Relaxed structures: HgZnSe2

The Zn and Hg atoms of HgZnSe2 were arranged in different patterns on the sites that they share. All patterns used one cell of 16 atoms with 8 of these sites, and the atoms and the lattice relaxed.

HgZnSe2 (P3m1), P3m1 order with 25% unlike pairs, relaxed in r2SCAN (VASP):
{"group": "P3m1", "cell": {"a": 4.171, "c": 13.85}, "sites": [["Hg", "1b", "1/3", "2/3", 0.4861], ["Hg", "1c", "2/3", "1/3", 0.7557], ["Se", "1a", 0, 0, 0.0633], ["Se", "1b", "1/3", "2/3", 0.2948], ["Se", "1b", "1/3", "2/3", 0.8339], ["Se", "1c", "2/3", "1/3", 0.5653], ["Zn", "1a", 0, 0, 0.2409], ["Zn", "1b", "1/3", "2/3", 0.01]]}

HgZnSe2 (P3m1), P3m1 order with 25% unlike pairs, relaxed in PBEsol (VASP):
{"group": "P3m1", "cell": {"a": 4.15, "c": 13.743}, "sites": [["Hg", "1b", "1/3", "2/3", 0.4864], ["Hg", "1c", "2/3", "1/3", 0.7557], ["Se", "1a", 0, 0, 0.063], ["Se", "1b", "1/3", "2/3", 0.295], ["Se", "1b", "1/3", "2/3", 0.8332], ["Se", "1c", "2/3", "1/3", 0.5649], ["Zn", "1a", 0, 0, 0.2415], ["Zn", "1b", "1/3", "2/3", 0.0102]]}

HgZnSe2 (P63mc), P3m1 order with 50% unlike pairs, relaxed in r2SCAN (VASP):
{"group": "P6_3mc", "cell": {"a": 4.167, "c": 13.854}, "sites": [["Hg", "2a", 0, 0, 0.4948], ["Se", "2a", 0, 0, 0.3042], ["Se", "2b", "1/3", "2/3", 0.5746], ["Zn", "2b", "1/3", "2/3", 0.7514]]}

HgZnSe2 (P63mc), P3m1 order with 50% unlike pairs, relaxed in PBEsol (VASP):
{"group": "P6_3mc", "cell": {"a": 4.146, "c": 13.745}, "sites": [["Hg", "2a", 0, 0, 0.4952], ["Se", "2a", 0, 0, 0.3042], ["Se", "2b", "1/3", "2/3", 0.5739], ["Zn", "2b", "1/3", "2/3", 0.7517]]}

HgZnSe2 (P3m1), P3m1 order with 38% unlike pairs, relaxed in r2SCAN (VASP):
{"group": "P3m1", "cell": {"a": 4.169, "c": 27.704}, "sites": [["Hg", "1b", "1/3", "2/3", 0.2453], ["Hg", "1b", "1/3", "2/3", 0.4953], ["Hg", "1b", "1/3", "2/3", 0.7451], ["Hg", "1c", "2/3", "1/3", 0.88], ["Se", "1a", 0, 0, 0.034], ["Se", "1a", 0, 0, 0.5349], ["Se", "1b", "1/3", "2/3", 0.1498], ["Se", "1b", "1/3", "2/3", 0.3999], ["Se", "1b", "1/3", "2/3", 0.6496], ["Se", "1b", "1/3", "2/3", 0.9192], ["Se", "1c", "2/3", "1/3", 0.2852], ["Se", "1c", "2/3", "1/3", 0.7849], ["Zn", "1a", 0, 0, 0.1227], ["Zn", "1a", 0, 0, 0.6233], ["Zn", "1b", "1/3", "2/3", 0.0071], ["Zn", "1c", "2/3", "1/3", 0.3737]]}

HgZnSe2 (P3m1), P3m1 order with 38% unlike pairs, relaxed in PBEsol (VASP):
{"group": "P3m1", "cell": {"a": 4.148, "c": 27.492}, "sites": [["Hg", "1b", "1/3", "2/3", 0.2455], ["Hg", "1b", "1/3", "2/3", 0.4952], ["Hg", "1b", "1/3", "2/3", 0.7453], ["Hg", "1c", "2/3", "1/3", 0.8801], ["Se", "1a", 0, 0, 0.0339], ["Se", "1a", 0, 0, 0.5346], ["Se", "1b", "1/3", "2/3", 0.1499], ["Se", "1b", "1/3", "2/3", 0.3997], ["Se", "1b", "1/3", "2/3", 0.6498], ["Se", "1b", "1/3", "2/3", 0.919], ["Se", "1c", "2/3", "1/3", 0.2846], ["Se", "1c", "2/3", "1/3", 0.7848], ["Zn", "1a", 0, 0, 0.1232], ["Zn", "1a", 0, 0, 0.6234], ["Zn", "1b", "1/3", "2/3", 0.0075], ["Zn", "1c", "2/3", "1/3", 0.3735]]}

HgZnSe2 (P3m1), P3m1 order with 12% unlike pairs, relaxed in r2SCAN (VASP):
{"group": "P3m1", "cell": {"a": 4.165, "c": 27.769}, "sites": [["Hg", "1a", 0, 0, 0.6277], ["Hg", "1b", "1/3", "2/3", 0.4928], ["Hg", "1b", "1/3", "2/3", 0.7623], ["Hg", "1c", "2/3", "1/3", 0.3579], ["Se", "1a", 0, 0, 0.0318], ["Se", "1a", 0, 0, 0.5327], ["Se", "1b", "1/3", "2/3", 0.1474], ["Se", "1b", "1/3", "2/3", 0.398], ["Se", "1b", "1/3", "2/3", 0.6676], ["Se", "1b", "1/3", "2/3", 0.9167], ["Se", "1c", "2/3", "1/3", 0.2624], ["Se", "1c", "2/3", "1/3", 0.8019], ["Zn", "1a", 0, 0, 0.1202], ["Zn", "1b", "1/3", "2/3", 0.0048], ["Zn", "1b", "1/3", "2/3", 0.2356], ["Zn", "1c", "2/3", "1/3", 0.8902]]}

HgZnSe2 (P3m1), P3m1 order with 12% unlike pairs, relaxed in PBEsol (VASP):
{"group": "P3m1", "cell": {"a": 4.144, "c": 27.542}, "sites": [["Hg", "1a", 0, 0, 0.6276], ["Hg", "1b", "1/3", "2/3", 0.4931], ["Hg", "1b", "1/3", "2/3", 0.762], ["Hg", "1c", "2/3", "1/3", 0.3585], ["Se", "1a", 0, 0, 0.0317], ["Se", "1a", 0, 0, 0.5324], ["Se", "1b", "1/3", "2/3", 0.1477], ["Se", "1b", "1/3", "2/3", 0.3982], ["Se", "1b", "1/3", "2/3", 0.667], ["Se", "1b", "1/3", "2/3", 0.9162], ["Se", "1c", "2/3", "1/3", 0.2629], ["Se", "1c", "2/3", "1/3", 0.801], ["Zn", "1a", 0, 0, 0.1206], ["Zn", "1b", "1/3", "2/3", 0.0049], ["Zn", "1b", "1/3", "2/3", 0.2365], ["Zn", "1c", "2/3", "1/3", 0.8897]]}
